RbGeBr2I (P4/mmm)

RbGeBr2I was derived from CsPbBr2I (P4/mmm; itself made from CsPbBr3 by substitution) by replacing Cs by Rb, then replacing Pb by Ge.

Quantum ESPRESSO relaxed the cell in PBE, with PseudoDojo 0.4.1 norm-conserving PBE pseudopotentials, cutoffs of 80 Ry for the orbitals and 320 Ry for the density, and Gaussian smearing of 0.02 eV. That geometry also served for the hybrid HSE06 (VASP) and MS2 (GPAW). A copy was also relaxed with the machine-learned potential PET-OMAD-S.

Computing times, on virtual CPUs of a shared Intel Xeon (Granite Rapids) server
Method | k-points | One run
PBE (Quantum ESPRESSO) | 5×5×4 | 3 min on 1 CPU
MS2 (GPAW) | 5×5×4 | not given
HSE06 (VASP) | 3×3×3 | not given
PET-OMAD-S | n/a | under 1 s on 1 CPU
One run is the wall time to compute the 5-atom cell from scratch, at fixed geometry with those k-points, plus any analysis of its bands, orbitals and charges, which differs between methods.

A machine-learned potential finds that this structure, once disturbed, distorts and gains at least 32 meV per atom. Spin-orbit coupling is left out of the properties listed below, though the crystal holds I. The formation energy's elemental references include the Br2 molecule and the I2 molecule.

Tetragonal, P4/mmm (No. 123), with a = 5.554 Å, c = 6.018 Å
Br 2e (0, 1/2, 1/2)
I 1c (1/2, 1/2, 0)
Rb 1a (0, 0, 0)
Ge 1d (1/2, 1/2, 1/2)

Ge has 4 Br at 2.78 and 2 I at 3.01 Å.

Band gap (eV): PBE gives 0.44, HSE06 gives 0.78, MS2 gives 0.48
Formation energy (eV/atom): PBE gives −1.077, PET-OMAD-S gives −1.094
Volume per atom (Å³): PBE gives 37.12, PET-OMAD-S gives 34.52
Bulk modulus (GPa): PET-OMAD-S gives 23
Harmonic-mean electron mass (m_e): MS2 gives 0.093
Harmonic-mean hole mass (m_e): MS2 gives 0.06

In PBE the gap is direct; the valence edge is mainly Br p, Ge s and I p; the conduction edge is mainly Ge p.

At 0 K, PBE finds it unstable, with imaginary vibration at the zone centre (down to 91i cm⁻¹).